Relaxed structures: HfTiSe3Te

In HfTiSe3Te, every Hf atom was replaced by Zr, Mo or Sn. Each began in the structure of HfTiSe3Te, and the atoms and the lattice relaxed within its symmetry.

HfTiSe3Te (Cm), relaxed in rev-vdW-DF2 (VASP):
{"group": "Cm", "cell": {"a": 14.045, "b": 3.669, "c": 6.39, "beta": 116.67}, "sites": [["Hf", "2a", 0.4942, 0.5, 0.9882], ["Se", "2a", 0.1217, 0.5, 0.9468], ["Se", "2a", 0.3733, 0, 0.0543], ["Se", "2a", 0.3746, 0.5, 0.5308], ["Te", "2a", 0.1411, 0, 0.479], ["Ti", "2a", 0.4951, 0, 0.5009]]}

ZrTiSe3Te (Cm), relaxed in rev-vdW-DF2 (VASP):
{"group": "Cm", "cell": {"a": 14.015, "b": 3.687, "c": 6.409, "beta": 116.73}, "sites": [["Se", "2a", 0.1227, 0.5, 0.9454], ["Se", "2a", 0.3719, 0, 0.0564], ["Se", "2a", 0.3743, 0.5, 0.5274], ["Te", "2a", 0.1419, 0, 0.4811], ["Ti", "2a", 0.4951, 0, 0.5011], ["Zr", "2a", 0.494, 0.5, 0.9886]]}

MoTiSe3Te (Cm), unstable to distortion according to a learned potential, relaxed in rev-vdW-DF2 (VASP):
{"group": "Cm", "cell": {"a": 14.026, "b": 3.457, "c": 5.991, "beta": 114.7}, "sites": [["Mo", "2a", 0.4958, 0.5, 0.0036], ["Se", "2a", 0.1249, 0.5, 0.2902], ["Se", "2a", 0.3697, 0.5, 0.2116], ["Se", "2a", 0.3731, 0, 0.7062], ["Te", "2a", 0.1419, 0, 0.8066], ["Ti", "2a", 0.4946, 0, 0.4818]]}

SnTiSe3Te (Cm), relaxed in rev-vdW-DF2 (VASP):
{"group": "Cm", "cell": {"a": 14.075, "b": 3.689, "c": 6.789, "beta": 118.09}, "sites": [["Se", "2a", 0.1244, 0.5, 0.3373], ["Se", "2a", 0.3689, 0.5, 0.2109], ["Se", "2a", 0.3801, 0, 0.6968], ["Sn", "2a", 0.0101, 0, 0.0103], ["Te", "2a", 0.1374, 0, 0.7759], ["Ti", "2a", 0.4792, 0, 0.4689]]}

MoTiSe3Te (Cm), held on the lattice of HfTiSe3Te, relaxed in r2SCAN+rVV10 (VASP):
{"group": "Cm", "cell": {"a": 14.153, "b": 3.704, "c": 6.437, "beta": 116.55}, "sites": [["Mo", "2a", 0.4937, 0.5, 0.9843], ["Se", "2a", 0.1169, 0.5, 0.9501], ["Se", "2a", 0.3777, 0.5, 0.54], ["Se", "2a", 0.3823, 0, 0.0494], ["Te", "2a", 0.1335, 0, 0.4599], ["Ti", "2a", 0.4959, 0, 0.5163]]}

MoTiSe3Te (Cm), held on the lattice of HfTiSe3Te, relaxed in rev-vdW-DF2 (VASP):
{"group": "Cm", "cell": {"a": 14.045, "b": 3.669, "c": 6.39, "beta": 116.67}, "sites": [["Mo", "2a", 0.4937, 0.5, 0.976], ["Se", "2a", 0.1219, 0.5, 0.9575], ["Se", "2a", 0.3726, 0.5, 0.5341], ["Se", "2a", 0.3809, 0, 0.0483], ["Te", "2a", 0.1351, 0, 0.4639], ["Ti", "2a", 0.4957, 0, 0.5202]]}
